Relaxed structures: LaTaO4

In LaTaO4, every La atom was replaced by Sc, Y or In. Each began in the structure of LaTaO4, and the atoms and the lattice relaxed within its symmetry.

LaTaO4 (P2/c), relaxed in r2SCAN (our DFT code):
{"group": "P2/c", "cell": {"a": 5.32, "b": 5.721, "c": 5.48, "beta": 96.62}, "sites": [["La", "2e", 0, 0.2339, 0.75], ["O", "4g", 0.2599, 0.1021, 0.1156], ["O", "4g", 0.28, 0.4375, 0.4941], ["Ta", "2f", 0.5, 0.3184, 0.25]]}

LaTaO4 (P2/c), relaxed in SOGGA (VASP):
{"group": "P2/c", "cell": {"a": 5.29, "b": 5.653, "c": 5.448, "beta": 97.15}, "sites": [["La", "2e", 0, 0.2342, 0.75], ["O", "4g", 0.2569, 0.0977, 0.1156], ["O", "4g", 0.2781, 0.4398, 0.4939], ["Ta", "2f", 0.5, 0.319, 0.25]]}

ScTaO4 (P2/c), relaxed in r2SCAN (our DFT code):
{"group": "P2/c", "cell": {"a": 4.807, "b": 5.69, "c": 5.111, "beta": 91.41}, "sites": [["O", "4g", 0.2358, 0.1159, 0.0944], ["O", "4g", 0.2824, 0.3932, 0.5646], ["Sc", "2e", 0, 0.177, 0.75], ["Ta", "2f", 0.5, 0.3223, 0.25]]}

ScTaO4 (P2/c), relaxed in SOGGA (VASP):
{"group": "P2/c", "cell": {"a": 4.802, "b": 5.664, "c": 5.094, "beta": 91.49}, "sites": [["O", "4g", 0.2349, 0.1141, 0.0939], ["O", "4g", 0.282, 0.394, 0.565], ["Sc", "2e", 0, 0.1774, 0.75], ["Ta", "2f", 0.5, 0.3223, 0.25]]}

YTaO4 (P2/c), relaxed in SOGGA (VASP):
{"group": "P2/c", "cell": {"a": 5.097, "b": 5.406, "c": 5.278, "beta": 96.79}, "sites": [["O", "4g", 0.2498, 0.0794, 0.0988], ["O", "4g", 0.2664, 0.4398, 0.491], ["Ta", "2f", 0.5, 0.3052, 0.25], ["Y", "2e", 0, 0.2346, 0.75]]}

InTaO4 (P2/c), relaxed in SOGGA (VASP):
{"group": "P2/c", "cell": {"a": 4.837, "b": 5.796, "c": 5.158, "beta": 91.28}, "sites": [["In", "2e", 0, 0.1767, 0.75], ["O", "4g", 0.2403, 0.1195, 0.0993], ["O", "4g", 0.2854, 0.3981, 0.5641], ["Ta", "2f", 0.5, 0.3279, 0.25]]}

YTaO4 (P2/c), held on the lattice of LaTaO4, relaxed in r2SCAN (our DFT code):
{"group": "P2/c", "cell": {"a": 5.32, "b": 5.721, "c": 5.48, "beta": 96.61}, "sites": [["O", "4g", 0.245, 0.1148, 0.1111], ["O", "4g", 0.2912, 0.4105, 0.5272], ["Ta", "2f", 0.5, 0.3242, 0.25], ["Y", "2e", 0, 0.2114, 0.75]]}

YTaO4 (P2/c), held on the lattice of LaTaO4, relaxed in PBEsol (our DFT code):
{"group": "P2/c", "cell": {"a": 5.295, "b": 5.671, "c": 5.455, "beta": 96.99}, "sites": [["O", "4g", 0.2437, 0.1107, 0.1108], ["O", "4g", 0.2886, 0.4132, 0.5242], ["Ta", "2f", 0.5, 0.3233, 0.25], ["Y", "2e", 0, 0.2135, 0.75]]}

YTaO4 (P2/c), held on the lattice of LaTaO4, relaxed in SOGGA (VASP):
{"group": "P2/c", "cell": {"a": 5.29, "b": 5.653, "c": 5.448, "beta": 97.15}, "sites": [["O", "4g", 0.2436, 0.1083, 0.1104], ["O", "4g", 0.2868, 0.4155, 0.5218], ["Ta", "2f", 0.5, 0.3226, 0.25], ["Y", "2e", 0, 0.2152, 0.75]]}
